Relaxed structures: Ca3TlN

In Ca3TlN, one Ca atom in 24 was replaced by Na, Cd or Pb. All runs used one cell of 40 atoms, in which the atoms and the lattice relaxed.

Ca3TlN (Pm-3m), relaxed in BEEF-vdW (VASP):
{"group": "Pm-3m", "cell": {"a": 4.988}, "sites": [["Ca", "3c", 0, 0.5, 0.5], ["N", "1b", 0.5, 0.5, 0.5], ["Tl", "1a", 0, 0, 0]]}

Ca3TlN (Pm-3m), relaxed in HSE06 (our DFT code):
{"group": "Pm-3m", "cell": {"a": 4.937}, "sites": [["Ca", "3c", 0, 0.5, 0.5], ["N", "1b", 0.5, 0.5, 0.5], ["Tl", "1a", 0, 0, 0]]}

Na substituting for Ca in Ca3TlN (Pm-3m), 1 in 24, relaxed in r2SCAN (our DFT code):
{"group": "P4/mmm", "cell": {"a": 9.768, "c": 9.954}, "sites": [["Ca", "1b", 0, 0, 0.5], ["Ca", "1c", 0.5, 0.5, 0], ["Ca", "1d", 0.5, 0.5, 0.5], ["Ca", "2e", 0, 0.5, 0.5], ["Ca", "2f", 0, 0.5, 0], ["Ca", "8s", 0, 0.2471, 0.2464], ["Ca", "8t", 0.2488, 0.5, 0.2504], ["N", "2g", 0, 0, 0.2629], ["N", "2h", 0.5, 0.5, 0.2501], ["N", "4i", 0, 0.5, 0.2498], ["Na", "1a", 0, 0, 0], ["Tl", "4j", 0.2544, 0.2544, 0], ["Tl", "4k", 0.2505, 0.2505, 0.5]]}

Na substituting for Ca in Ca3TlN (Pm-3m), 1 in 24, relaxed in PBEsol (our DFT code):
{"group": "P4/mmm", "cell": {"a": 9.699, "c": 9.862}, "sites": [["Ca", "1b", 0, 0, 0.5], ["Ca", "1c", 0.5, 0.5, 0], ["Ca", "1d", 0.5, 0.5, 0.5], ["Ca", "2e", 0, 0.5, 0.5], ["Ca", "2f", 0, 0.5, 0], ["Ca", "8s", 0, 0.2471, 0.2463], ["Ca", "8t", 0.2489, 0.5, 0.2505], ["N", "2g", 0, 0, 0.2633], ["N", "2h", 0.5, 0.5, 0.2502], ["N", "4i", 0, 0.5, 0.2498], ["Na", "1a", 0, 0, 0], ["Tl", "4j", 0.2546, 0.2546, 0], ["Tl", "4k", 0.2502, 0.2502, 0.5]]}

Na substituting for Ca in Ca3TlN (Pm-3m), 1 in 24, relaxed in BEEF-vdW (VASP):
{"group": "P4/mmm", "cell": {"a": 9.906, "c": 10.113}, "sites": [["Ca", "1b", 0, 0, 0.5], ["Ca", "1c", 0.5, 0.5, 0], ["Ca", "1d", 0.5, 0.5, 0.5], ["Ca", "2e", 0, 0.5, 0.5], ["Ca", "2f", 0, 0.5, 0], ["Ca", "8s", 0, 0.2468, 0.2469], ["Ca", "8t", 0.2487, 0.5, 0.2503], ["N", "2g", 0, 0, 0.2643], ["N", "2h", 0.5, 0.5, 0.2499], ["N", "4i", 0, 0.5, 0.2496], ["Na", "1a", 0, 0, 0], ["Tl", "4j", 0.2531, 0.2531, 0], ["Tl", "4k", 0.2505, 0.2505, 0.5]]}

Na substituting for Ca in Ca3TlN (Pm-3m), 1 in 24, relaxed in HSE06 (our DFT code):
{"group": "P4/mmm", "cell": {"a": 9.756, "c": 10.117}, "sites": [["Ca", "1b", 0, 0, 0.5], ["Ca", "1c", 0.5, 0.5, 0], ["Ca", "1d", 0.5, 0.5, 0.5], ["Ca", "2e", 0, 0.5, 0.5], ["Ca", "2f", 0, 0.5, 0], ["Ca", "8s", 0, 0.2471, 0.2474], ["Ca", "8t", 0.2488, 0.5, 0.2501], ["N", "2g", 0, 0, 0.2658], ["N", "2h", 0.5, 0.5, 0.2504], ["N", "4i", 0, 0.5, 0.2494], ["Na", "1a", 0, 0, 0], ["Tl", "4j", 0.2542, 0.2542, 0], ["Tl", "4k", 0.2514, 0.2514, 0.5]]}

Cd substituting for Ca in Ca3TlN (Pm-3m), 1 in 24, relaxed in r2SCAN (our DFT code):
{"group": "P4/mmm", "cell": {"a": 9.814, "c": 9.764}, "sites": [["Ca", "1b", 0, 0, 0.5], ["Ca", "1c", 0.5, 0.5, 0], ["Ca", "1d", 0.5, 0.5, 0.5], ["Ca", "2e", 0, 0.5, 0.5], ["Ca", "2f", 0, 0.5, 0], ["Ca", "8s", 0, 0.248, 0.2411], ["Ca", "8t", 0.2489, 0.5, 0.2506], ["Cd", "1a", 0, 0, 0], ["N", "2g", 0, 0, 0.2528], ["N", "2h", 0.5, 0.5, 0.2494], ["N", "4i", 0, 0.5, 0.2496], ["Tl", "4j", 0.2532, 0.2532, 0], ["Tl", "4k", 0.2477, 0.2477, 0.5]]}

Cd substituting for Ca in Ca3TlN (Pm-3m), 1 in 24, relaxed in PBEsol (our DFT code):
{"group": "P4/mmm", "cell": {"a": 9.733, "c": 9.686}, "sites": [["Ca", "1b", 0, 0, 0.5], ["Ca", "1c", 0.5, 0.5, 0], ["Ca", "1d", 0.5, 0.5, 0.5], ["Ca", "2e", 0, 0.5, 0.5], ["Ca", "2f", 0, 0.5, 0], ["Ca", "8s", 0, 0.2478, 0.241], ["Ca", "8t", 0.249, 0.5, 0.2507], ["Cd", "1a", 0, 0, 0], ["N", "2g", 0, 0, 0.2539], ["N", "2h", 0.5, 0.5, 0.2495], ["N", "4i", 0, 0.5, 0.2494], ["Tl", "4j", 0.2526, 0.2526, 0], ["Tl", "4k", 0.2475, 0.2475, 0.5]]}

Cd substituting for Ca in Ca3TlN (Pm-3m), 1 in 24, relaxed in BEEF-vdW (VASP):
{"group": "P4/mmm", "cell": {"a": 9.921, "c": 10.012}, "sites": [["Ca", "1b", 0, 0, 0.5], ["Ca", "1c", 0.5, 0.5, 0], ["Ca", "1d", 0.5, 0.5, 0.5], ["Ca", "2e", 0, 0.5, 0.5], ["Ca", "2f", 0, 0.5, 0], ["Ca", "8s", 0, 0.247, 0.2425], ["Ca", "8t", 0.2486, 0.5, 0.2502], ["Cd", "1a", 0, 0, 0], ["N", "2g", 0, 0, 0.2631], ["N", "2h", 0.5, 0.5, 0.2493], ["N", "4i", 0, 0.5, 0.2493], ["Tl", "4j", 0.2525, 0.2525, 0], ["Tl", "4k", 0.2491, 0.2491, 0.5]]}

Cd substituting for Ca in Ca3TlN (Pm-3m), 1 in 24, relaxed in HSE06 (our DFT code):
{"group": "P4/mmm", "cell": {"a": 9.85, "c": 9.812}, "sites": [["Ca", "1b", 0, 0, 0.5], ["Ca", "1c", 0.5, 0.5, 0], ["Ca", "1d", 0.5, 0.5, 0.5], ["Ca", "2e", 0, 0.5, 0.5], ["Ca", "2f", 0, 0.5, 0], ["Ca", "8s", 0, 0.248, 0.2415], ["Ca", "8t", 0.2489, 0.5, 0.2503], ["Cd", "1a", 0, 0, 0], ["N", "2g", 0, 0, 0.2501], ["N", "2h", 0.5, 0.5, 0.2491], ["N", "4i", 0, 0.5, 0.2498], ["Tl", "4j", 0.2535, 0.2535, 0], ["Tl", "4k", 0.2471, 0.2471, 0.5]]}

Pb substituting for Ca in Ca3TlN (Pm-3m), 1 in 24, relaxed in r2SCAN (our DFT code):
{"group": "P4/mmm", "cell": {"a": 9.757, "c": 9.969}, "sites": [["Ca", "1b", 0, 0, 0.5], ["Ca", "1c", 0.5, 0.5, 0], ["Ca", "1d", 0.5, 0.5, 0.5], ["Ca", "2e", 0, 0.5, 0.5], ["Ca", "2f", 0, 0.5, 0], ["Ca", "8s", 0, 0.248, 0.246], ["Ca", "8t", 0.2485, 0.5, 0.2502], ["N", "2g", 0, 0, 0.2678], ["N", "2h", 0.5, 0.5, 0.2489], ["N", "4i", 0, 0.5, 0.2497], ["Pb", "1a", 0, 0, 0], ["Tl", "4j", 0.2547, 0.2547, 0], ["Tl", "4k", 0.2508, 0.2508, 0.5]]}

Pb substituting for Ca in Ca3TlN (Pm-3m), 1 in 24, relaxed in PBEsol (our DFT code):
{"group": "P4/mmm", "cell": {"a": 9.686, "c": 9.871}, "sites": [["Ca", "1b", 0, 0, 0.5], ["Ca", "1c", 0.5, 0.5, 0], ["Ca", "1d", 0.5, 0.5, 0.5], ["Ca", "2e", 0, 0.5, 0.5], ["Ca", "2f", 0, 0.5, 0], ["Ca", "8s", 0, 0.2481, 0.2461], ["Ca", "8t", 0.2487, 0.5, 0.2501], ["N", "2g", 0, 0, 0.2678], ["N", "2h", 0.5, 0.5, 0.2492], ["N", "4i", 0, 0.5, 0.2498], ["Pb", "1a", 0, 0, 0], ["Tl", "4j", 0.2537, 0.2537, 0], ["Tl", "4k", 0.2505, 0.2505, 0.5]]}

Pb substituting for Ca in Ca3TlN (Pm-3m), 1 in 24, relaxed in BEEF-vdW (VASP):
{"group": "P4/mmm", "cell": {"a": 9.89, "c": 10.165}, "sites": [["Ca", "1b", 0, 0, 0.5], ["Ca", "1c", 0.5, 0.5, 0], ["Ca", "1d", 0.5, 0.5, 0.5], ["Ca", "2e", 0, 0.5, 0.5], ["Ca", "2f", 0, 0.5, 0], ["Ca", "8s", 0, 0.2475, 0.2475], ["Ca", "8t", 0.2484, 0.5, 0.25], ["N", "2g", 0, 0, 0.271], ["N", "2h", 0.5, 0.5, 0.2493], ["N", "4i", 0, 0.5, 0.2494], ["Pb", "1a", 0, 0, 0], ["Tl", "4j", 0.2553, 0.2553, 0], ["Tl", "4k", 0.251, 0.251, 0.5]]}

Pb substituting for Ca in Ca3TlN (Pm-3m), 1 in 24, relaxed in HSE06 (our DFT code):
{"group": "P4/mmm", "cell": {"a": 9.745, "c": 10.119}, "sites": [["Ca", "1b", 0, 0, 0.5], ["Ca", "1c", 0.5, 0.5, 0], ["Ca", "1d", 0.5, 0.5, 0.5], ["Ca", "2e", 0, 0.5, 0.5], ["Ca", "2f", 0, 0.5, 0], ["Ca", "8s", 0, 0.2478, 0.247], ["Ca", "8t", 0.2483, 0.5, 0.249], ["N", "2g", 0, 0, 0.27], ["N", "2h", 0.5, 0.5, 0.2486], ["N", "4i", 0, 0.5, 0.2501], ["Pb", "1a", 0, 0, 0], ["Tl", "4j", 0.2542, 0.2542, 0], ["Tl", "4k", 0.2517, 0.2517, 0.5]]}
